Ag3Zn7 (P3m1)

The starting structure is that of Zn (P6_3/mmc), with 3/10 of the Zn replaced by Ag in one ordered arrangement.

We optimised the atoms and lattice with plane-wave PBE in VASP, keeping the symmetry. For comparison we relaxed it with the machine-learned potential PET-MAD-S 1.6.

Computing times, on virtual CPUs of a shared server
Method | k-points | One run
PBE (VASP) | 12×12×2 | not given
r2SCAN+D3(BJ) (GPAW) | 12×12×2 | 4.1 min on 8 CPUs
PET-MAD-S 1.6 | n/a | under 1 s on 1 CPU
One run is the wall time to compute the 10-atom cell from scratch, at fixed geometry with those k-points, plus any analysis of its bands, orbitals and charges, which differs between methods.

The density of states is a broadened average over interpolated bands, and can be 20% or more from the value at the Fermi level itself.

Property | PBE | PET-MAD-S 1.6
Formation energy (eV/atom) | −0.019 | −0.022
Bulk modulus (GPa) | n/a | 87
Density of states within 0.4 eV of E_F (states/eV per atom) | 0.25 | n/a

At 0 K, local-orbital revPBE in the program SIESTA finds no imaginary vibration at the zone centre.

{"space_group": "P3m1 (No. 156)", "abc_angstrom": [2.896, 2.896, 21.856], "angles": [90, 90, 120], "sites": [["Zn", "1b", 0.3333, 0.6667, 0.0531], ["Zn", "1c", 0.6667, 0.3333, 0.1493], ["Zn", "1c", 0.6667, 0.3333, 0.3525], ["Zn", "1b", 0.3333, 0.6667, 0.4495], ["Zn", "1c", 0.6667, 0.3333, 0.5457], ["Zn", "1b", 0.3333, 0.6667, 0.6428], ["Zn", "1c", 0.6667, 0.3333, 0.9567], ["Ag", "1b", 0.3333, 0.6667, 0.251], ["Ag", "1c", 0.6667, 0.3333, 0.7442], ["Ag", "1b", 0.3333, 0.6667, 0.8551]]}